Relaxed structures from a DFT study of β-Ga2O3 (C2/m) with Sn on 2.5% of the Ga sites (9.5×10²⁰ cm⁻³); periodic array of neutral dopants, site beside 6 O, at the undoped r2SCAN lattice

They can include metastable forms, forms that only their symmetry keeps from distorting, and reference structures, such as a clean host or a free molecule. Many lattices were held, and may come from another functional.

A doped cell (39 Ga, 60 O and 1 Sn atoms), relaxed in r2SCAN on the undoped crystal's lattice:
100
Lattice="4.7396 7.5993 5.6432 -4.7396 7.5993 -5.6432 -2.7772 0 11.2817" pbc="T T T"
Ga -4.037 7.597 -3.978
O -3.568 7.598 -2.206
Ga -3.921 6.079 -1.05
Ga -3.919 9.126 -1.057
O -2.038 3.033 -0.352
O -2.037 6.079 -0.352
O -2.038 9.126 -0.352
O -2.042 12.159 -0.34
O -4.084 7.606 0.339
Ga -2.209 4.556 1.039
Ga -2.209 7.603 1.039
Ga -2.214 10.635 1.048
O -0.303 1.516 1.379
O -0.309 4.544 1.372
O -0.309 7.615 1.372
O -0.303 10.643 1.379
O -0.303 13.679 1.37
Ga 0.704 3.032 1.661
Ga 0.639 6.079 1.679
Ga -5.357 7.635 1.684
Ga 0.704 9.127 1.661
Ga 0.702 12.161 1.665
O -2.59 3.042 2.202
O -2.576 6.079 2.198
O -2.59 9.117 2.202
O -2.585 12.159 2.2
O 1.185 3.044 3.432
O 1.195 6.079 3.427
O 1.185 9.115 3.432
O 1.172 12.161 3.438
O -4.923 7.603 3.456
Ga -2.093 3.047 3.969
Ga -2.101 6.079 3.973
Ga -2.093 9.112 3.969
Ga -2.068 12.147 3.951
O -1.09 1.53 4.264
O -1.093 4.565 4.255
O -1.093 7.594 4.255
O -1.09 10.629 4.264
O -1.104 13.679 4.288
Ga 0.813 4.56 4.591
Ga -5.306 6.079 4.602
Ga 0.813 7.599 4.591
Ga -5.305 9.119 4.601
Ga 0.82 10.632 4.586
O -3.415 3.047 5.295
O -3.421 6.079 5.296
O 2.697 7.599 5.304
O -3.415 9.112 5.295
O -3.418 12.132 5.271
O 0.643 3.042 5.986
O 0.644 6.079 5.986
O -5.486 7.597 5.99
O 0.643 9.117 5.986
O 0.655 12.152 5.982
Ga -3.593 4.576 6.689
Ga 2.524 6.079 6.69
Ga -3.593 7.583 6.689
Ga 2.525 9.123 6.691
Ga -3.587 10.574 6.687
O -1.682 1.514 7.026
O -1.685 4.563 7.027
O -1.685 7.596 7.027
O -1.682 10.645 7.026
O -1.591 13.679 7.056
Ga -0.683 3.044 7.295
Ga -0.677 6.079 7.304
Ga -0.683 9.115 7.295
Ga -0.617 12.123 7.327
O -3.968 3.064 7.85
O -3.973 6.079 7.846
O 2.155 7.599 7.843
O -3.968 9.095 7.85
O -3.962 12.086 7.892
O -0.201 3.031 9.071
O -0.21 6.079 9.09
O -0.201 9.128 9.071
O -0.184 12.155 9.1
Ga -3.492 3.041 9.621
Ga -3.495 6.079 9.615
Ga 2.672 7.611 9.594
Ga -3.492 9.118 9.621
Ga -3.468 12.139 9.679
O -2.469 1.536 9.914
O -2.493 4.561 9.901
O -2.493 7.598 9.901
O -2.469 10.622 9.914
O -2.477 13.679 9.868
Ga -0.602 4.535 10.198
Ga -0.602 7.624 10.198
Ga -0.565 10.64 10.244
O 1.322 7.626 10.914
O -0.733 3.047 11.634
O -0.795 6.079 11.632
O -0.733 9.112 11.634
O -0.747 12.161 11.633
Sn 1.16 6.079 12.338
Ga 1.153 9.185 12.33
O 0.778 7.673 13.535
Ga 1.272 7.619 15.322
